Monoclinic Hf2ZrTe3H6 from first principles

Hf2ZrTe3H6 was built from HfTeH2 (R3m) by replacing 33.3% of the Hf by Ti in an ordered pattern, then replacing Ti by Zr.

Method
Our DFT code relaxed the cell in PBEsol, with our DFT code's soft PAW datasets, plane waves to 420 eV, Gaussian smearing of 0.1 eV. That geometry also served for the hybrid HSE06 (VASP). A copy was also relaxed with the hybrid HISS+SOC (our DFT code) and the machine-learned potential PET-OMAD-S.

Computing times, on virtual CPUs of a shared AMD EPYC server
Method | k-points | One run
PBEsol (our DFT code) | 6×6×6 | 90 s on 1 CPU
r2SCAN (our DFT code) | 6×6×6 | 99 s on 1 CPU
HSE06 (VASP) | 3×3×3 | not given
HISS+SOC (our DFT code) | 6×6×6 | 7.8 min on 16 CPUs
PET-OMAD-S | n/a | under 1 s on 1 CPU
One run is the wall time to compute the 12-atom cell from scratch, at fixed geometry with those k-points, plus any analysis of its bands, orbitals and charges, which differs between methods.

HISS is a doubly range-separated hybrid on PBE, with exact exchange only at middle range.

Structure
The crystal is monoclinic (Cm). Its primitive cell in fractional coordinates:
a, b, c = 5.342, 6.146, 6.146 Å; α, β, γ = 60°, 101.05°, 112.54°
H 0.9508 0.3202 0
H 0.9504 0.647 0.3364
H 0.9504 0.9834 0.6636
H 0.8563 0.2872 0.6651
H 0.8559 0.6167 0
H 0.8563 0.9523 0.3349
Te 0.4054 0.4688 0.6663
Te 0.4036 0.8008 0
Te 0.4054 0.1351 0.3337
Zr 0.0007 0.0005 0
Hf 0.002 0.3338 0.3335
Hf 0.002 0.6672 0.6665

Stability
At 0 K, PBEsol finds no imaginary vibration at the zone centre.

Properties
Band gap (eV): PBEsol gives 0.09, HSE06 gives 0.67, HISS+SOC gives 0.90
Formation energy (eV/atom): PBEsol gives −0.626, PET-OMAD-S gives −0.616
Volume per atom (Å³): PBEsol gives 13.45, HISS+SOC gives 13.76, PET-OMAD-S gives 13.35
Bulk modulus (GPa): PBEsol gives 97, PET-OMAD-S gives 83
Shear modulus (GPa): PBEsol gives 65, PET-OMAD-S gives 74
Debye temperature from elasticity (K): PBEsol gives 380, PET-OMAD-S gives 402
Highest TO phonon at Γ (cm⁻¹): PBEsol gives 1312, PET-OMAD-S gives 1351